Relaxed structures: ZrPdGe

In ZrPdGe, a fraction x of the Zr atoms was replaced by Hf. Every composition used one cell of 12 atoms with 4 of these sites, and the atoms and the lattice relaxed.

ZrPdGe (Pnma), relaxed in GAM (VASP):
{"group": "Pnma", "cell": {"a": 6.662, "b": 3.97, "c": 7.858}, "sites": [["Ge", "4c", 0.2435, 0.75, 0.6269], ["Pd", "4c", 0.1437, 0.25, 0.4412], ["Zr", "4c", 0.0312, 0.25, 0.8188]]}

ZrPdGe (Pnma), relaxed in r2SCAN+D3(BJ)+SOC (our DFT code):
{"group": "Pnma", "cell": {"a": 6.671, "b": 3.94, "c": 7.701}, "sites": [["Ge", "4c", 0.2477, 0.75, 0.6229], ["Pd", "4c", 0.1411, 0.25, 0.4387], ["Zr", "4c", 0.0298, 0.25, 0.8154]]}

ZrPdGe (Pnma), relaxed in HISS+SOC (our DFT code):
{"group": "Pnma", "cell": {"a": 6.677, "b": 3.945, "c": 7.701}, "sites": [["Ge", "4c", 0.2487, 0.75, 0.6231], ["Pd", "4c", 0.1425, 0.25, 0.4388], ["Zr", "4c", 0.0298, 0.25, 0.8152]]}

HfZr3Pd4Ge4 (Pm), relaxed in PBEsol (our DFT code):
{"group": "Pm", "cell": {"a": 6.63, "b": 3.929, "c": 7.674, "beta": 90.03}, "sites": [["Ge", "1a", 0.2531, 0, 0.1239], ["Ge", "1a", 0.7525, 0, 0.3767], ["Ge", "1b", 0.2483, 0.5, 0.6233], ["Ge", "1b", 0.7471, 0.5, 0.8767], ["Hf", "1a", 0.5302, 0, 0.6841], ["Pd", "1a", 0.1409, 0, 0.44], ["Pd", "1a", 0.6409, 0, 0.0596], ["Pd", "1b", 0.3596, 0.5, 0.938], ["Pd", "1b", 0.857, 0.5, 0.5613], ["Zr", "1a", 0.0303, 0, 0.8158], ["Zr", "1b", 0.47, 0.5, 0.3165], ["Zr", "1b", 0.97, 0.5, 0.1843]]}

HfZr3Pd4Ge4 (Pm), relaxed in r2SCAN+D3(BJ)+SOC (our DFT code):
{"group": "Pm", "cell": {"a": 6.655, "b": 3.934, "c": 7.69, "beta": 90.03}, "sites": [["Ge", "1a", 0.252, 0, 0.1235], ["Ge", "1a", 0.7514, 0, 0.3772], ["Ge", "1b", 0.25, 0.5, 0.623], ["Ge", "1b", 0.7476, 0.5, 0.8768], ["Hf", "1a", 0.5305, 0, 0.6846], ["Pd", "1a", 0.1408, 0, 0.4395], ["Pd", "1a", 0.6403, 0, 0.0601], ["Pd", "1b", 0.3599, 0.5, 0.9372], ["Pd", "1b", 0.8573, 0.5, 0.5621], ["Zr", "1a", 0.0303, 0, 0.8152], ["Zr", "1b", 0.47, 0.5, 0.3161], ["Zr", "1b", 0.9698, 0.5, 0.1847]]}

HfZrPd2Ge2 (Pmn21), relaxed in PBEsol (our DFT code):
{"group": "Pmn2_1", "cell": {"a": 3.923, "b": 6.618, "c": 7.666}, "sites": [["Ge", "2a", 0, 0.0022, 0.1234], ["Ge", "2a", 0, 0.5015, 0.3761], ["Hf", "2a", 0, 0.7805, 0.8158], ["Pd", "2a", 0, 0.3899, 0.0614], ["Pd", "2a", 0, 0.8924, 0.4397], ["Zr", "2a", 0, 0.2806, 0.6836]]}

HfZrPd2Ge2 (Pmn21), relaxed in GAM (VASP):
{"group": "Pmn2_1", "cell": {"a": 3.958, "b": 6.63, "c": 7.83}, "sites": [["Ge", "2a", 0, 0.0064, 0.1272], ["Ge", "2a", 0, 0.505, 0.3723], ["Hf", "2a", 0, 0.7817, 0.8193], ["Pd", "2a", 0, 0.393, 0.0592], ["Pd", "2a", 0, 0.8944, 0.4414], ["Zr", "2a", 0, 0.2815, 0.6805]]}

HfZrPd2Ge2 (Pmn21), relaxed in r2SCAN+D3(BJ)+SOC (our DFT code):
{"group": "Pmn2_1", "cell": {"a": 3.927, "b": 6.64, "c": 7.68}, "sites": [["Ge", "2a", 0, 0.0015, 0.1231], ["Ge", "2a", 0, 0.4997, 0.3764], ["Hf", "2a", 0, 0.781, 0.8153], ["Pd", "2a", 0, 0.3897, 0.0621], ["Pd", "2a", 0, 0.8919, 0.4391], ["Zr", "2a", 0, 0.2805, 0.684]]}

HfZrPd2Ge2 (Pmn21), relaxed in HISS+SOC (our DFT code):
{"group": "Pmn2_1", "cell": {"a": 3.937, "b": 6.657, "c": 7.678}, "sites": [["Ge", "2a", 0, 0.0005, 0.123], ["Ge", "2a", 0, 0.4996, 0.3766], ["Hf", "2a", 0, 0.7805, 0.8148], ["Pd", "2a", 0, 0.3908, 0.062], ["Pd", "2a", 0, 0.8928, 0.4391], ["Zr", "2a", 0, 0.2802, 0.6845]]}

Hf3ZrPd4Ge4 (Pm), relaxed in PBEsol (our DFT code):
{"group": "Pm", "cell": {"a": 6.605, "b": 3.92, "c": 7.657, "beta": 90.05}, "sites": [["Ge", "1a", 0.2513, 0, 0.124], ["Ge", "1a", 0.7507, 0, 0.3766], ["Ge", "1b", 0.2492, 0.5, 0.624], ["Ge", "1b", 0.7479, 0.5, 0.8759], ["Hf", "1a", 0.5307, 0, 0.6835], ["Hf", "1b", 0.469, 0.5, 0.3166], ["Hf", "1b", 0.969, 0.5, 0.1842], ["Pd", "1a", 0.1414, 0, 0.438], ["Pd", "1a", 0.6415, 0, 0.0616], ["Pd", "1b", 0.3605, 0.5, 0.9397], ["Pd", "1b", 0.858, 0.5, 0.5596], ["Zr", "1a", 0.0308, 0, 0.8163]]}

Hf3ZrPd4Ge4 (Pm), relaxed in r2SCAN+D3(BJ)+SOC (our DFT code):
{"group": "Pm", "cell": {"a": 6.623, "b": 3.92, "c": 7.669, "beta": 90.04}, "sites": [["Ge", "1a", 0.2499, 0, 0.1239], ["Ge", "1a", 0.7494, 0, 0.3768], ["Ge", "1b", 0.2511, 0.5, 0.6235], ["Ge", "1b", 0.7486, 0.5, 0.8763], ["Hf", "1a", 0.5311, 0, 0.6837], ["Hf", "1b", 0.4688, 0.5, 0.3161], ["Hf", "1b", 0.9686, 0.5, 0.1849], ["Pd", "1a", 0.1412, 0, 0.4373], ["Pd", "1a", 0.6408, 0, 0.0624], ["Pd", "1b", 0.361, 0.5, 0.9391], ["Pd", "1b", 0.8584, 0.5, 0.5603], ["Zr", "1a", 0.0309, 0, 0.8159]]}

HfPdGe (Pnma), relaxed in PBEsol (our DFT code):
{"group": "Pnma", "cell": {"a": 6.591, "b": 3.915, "c": 7.647}, "sites": [["Ge", "4c", 0.2495, 0.75, 0.624], ["Hf", "4c", 0.0312, 0.25, 0.8164], ["Pd", "4c", 0.1409, 0.25, 0.439]]}

HfPdGe (Pnma), relaxed in r2SCAN+D3(BJ)+SOC (our DFT code):
{"group": "Pnma", "cell": {"a": 6.608, "b": 3.913, "c": 7.659}, "sites": [["Ge", "4c", 0.2492, 0.25, 0.1238], ["Hf", "4c", 0.0316, 0.25, 0.8161], ["Pd", "4c", 0.1405, 0.25, 0.4383]]}

HfPdGe (Pnma), relaxed in HISS+SOC (our DFT code):
{"group": "Pnma", "cell": {"a": 6.639, "b": 3.926, "c": 7.656}, "sites": [["Ge", "4c", 0.2489, 0.25, 0.1235], ["Hf", "4c", 0.0309, 0.25, 0.8153], ["Pd", "4c", 0.1411, 0.25, 0.4384]]}
